RbCdSbCl6 (P312)

The starting structure is a calculated one from the Alexandria database (agm005072879).

The geometry is from HSE06 (VASP, 450 eV cutoff) under symmetry constraints. Single-point runs followed with revTPSS (VASP). Values from r2SCAN (VASP) and the machine-learned potential MACE-MPA-0 follow a separate relaxation.

Computing times, on virtual CPUs of a shared Intel Xeon server
Method | k-points | One run
HSE06 (VASP) | 3×3×3 | 6.2 min on 6 CPUs
r2SCAN (VASP) | 4×4×3 | 2.4 min on 1 CPU
revTPSS (VASP) | 4×4×3 | 9.6 min on 1 CPU
ωB97X (VASP) | 2×2×2 | 2.3 min on 2 CPUs
HSE06+BSE (VASP) | 5×5×4 | 31 min on 16 CPUs
MACE-MPA-0 | n/a | under 1 s on 1 CPU
One run is the wall time to compute the 9-atom cell from scratch, at fixed geometry with those k-points, plus any analysis of its bands, orbitals and charges, which differs between methods. Semilocal runs correct the energies, forces and stresses of HSE06 (VASP) for a coarse k-mesh, and a single run's time leaves them out. The time of a method with +BSE in its name includes its semilocal bands and screening, but not the run whose gap it borrows.

Spin-orbit coupling is left out of the properties listed below, though the crystal holds Sb. The HSE06 k-mesh is coarse, which can put its gap about 0.05 eV off.

The crystal is trigonal (P312). Its primitive cell in POSCAR format:
RbCdSbCl6
1.0
-3.4671 6.0052 0
-3.4671 -6.0052 0
0 0 7.2652
Cl Rb Cd Sb
6 1 1 1
Direct
0.0009 0.3737 0.2921
0.6263 0.6272 0.2921
0.3728 0.9991 0.2921
0.6263 0.9991 0.7079
0.3728 0.3737 0.7079
0.0009 0.6272 0.7079
0 0 0
0.3333 0.6667 0.5
0.6667 0.3333 0.5

Rb has 6 Cl at 3.35 Å; Cd has 6 Cl at 2.65 Å; Sb has 6 Cl at 2.66 Å.

At 0 K, MACE-MPA-0 finds no imaginary vibration in a supercell of 72 atoms.

Property | HSE06 | r2SCAN | MACE-MPA-0 | revTPSS
Band gap (eV) | 4.34 | 3.81 | n/a | 3.59
Formation energy (eV/atom) | −1.273 | −1.402 | −1.350 | n/a
Volume per atom (Å³) | 33.61 | 32.85 | 34.96 | n/a
Bulk modulus (GPa) | n/a | n/a | 11 | n/a

ωB97X typically makes a semiconductor's gap 4.2 eV too wide. The hybrid ωB97X in the program VASP disagrees on the band gap, giving 8.76 eV. TASK in the program GPAW has no result, as it didn't converge within the allowed steps. Excitons were added by the Bethe-Salpeter equation (HSE06+BSE, in VASP), on PBEsol bands moved rigidly to the gap of HSE06. In tests, such excitons' binding energies lay up to 35% above those of published calculations. The ions are held still. In a polar crystal their screening weakens the real binding, at times severalfold if it is well under 1 eV. The equation's k-mesh and limited bands can put its refractive index 5% off, or 10% near the absorption edge. HSE06's gap is often 1 to 3 eV too narrow in a wide-gap crystal, and about 1 eV in a thin film, which puts the excitons too low by as much, and an index up to 15% too high. In HSE06+BSE, the lowest direct exciton's binding energy is 1.03 eV, the lowest bright exciton's energy is 3.37 eV and the mean refractive index at 589 nm is 2.05. The binding energy counts from the smallest direct gap, and that exciton is bright.